Relaxed structures: NiS

One point defect at a time was put into NiS: S vacancy; Ni vacancy; H interstitial. The perfect cell has 32 atoms. Its lattice was held, and the atoms relaxed.

A neutral S vacancy in NiS (P42/mmc), 32-atom cell, relaxed in PBEsol (VASP):
{"group": "I-42m", "cell": {"a": 9.267, "c": 11.388}, "sites": [["Ni", "8i", 0.121, 0.121, 0.376], ["Ni", "8i", 0.1266, 0.1266, 0.8748], ["Ni", "16j", 0.125, 0.3745, 0.126], ["S", "2a", 0, 0, 0], ["S", "4c", 0, 0.5, 0], ["S", "4d", 0, 0.5, 0.25], ["S", "4e", 0, 0, 0.2529], ["S", "8i", 0.245, 0.245, 0.5008], ["S", "8i", 0.2469, 0.2469, 0.2516]]}

A neutral Ni vacancy in NiS (P42/mmc), 32-atom cell, relaxed in PBEsol (VASP):
{"group": "Fmmm", "cell": {"a": 11.388, "b": 13.105, "c": 13.105}, "sites": [["Ni", "4a", 0, 0, 0], ["Ni", "8c", 0, 0.25, 0.25], ["Ni", "8h", 0, 0.2376, 0.5], ["Ni", "8i", 0, 0, 0.2491], ["Ni", "32p", 0.247, 0.1324, 0.1248], ["S", "16o", 0.1217, 0.1309, 0], ["S", "16o", 0.1336, 0.1206, 0.5], ["S", "32p", 0.1247, 0.1258, 0.252]]}

A neutral H interstitial in NiS (P42/mmc), 32-atom cell, relaxed in PBEsol (VASP):
{"group": "Fmmm", "cell": {"a": 11.388, "b": 13.105, "c": 13.105}, "sites": [["H", "4a", 0, 0, 0], ["Ni", "8i", 0, 0, 0.1197], ["Ni", "8i", 0, 0, 0.3851], ["Ni", "16k", 0.25, 0.1146, 0.25], ["Ni", "16m", 0, 0.2496, 0.3642], ["Ni", "16o", 0.2495, 0.1356, 0.5], ["S", "32p", 0.125, 0.1249, 0.3749], ["S", "32p", 0.126, 0.1267, 0.1254]]}
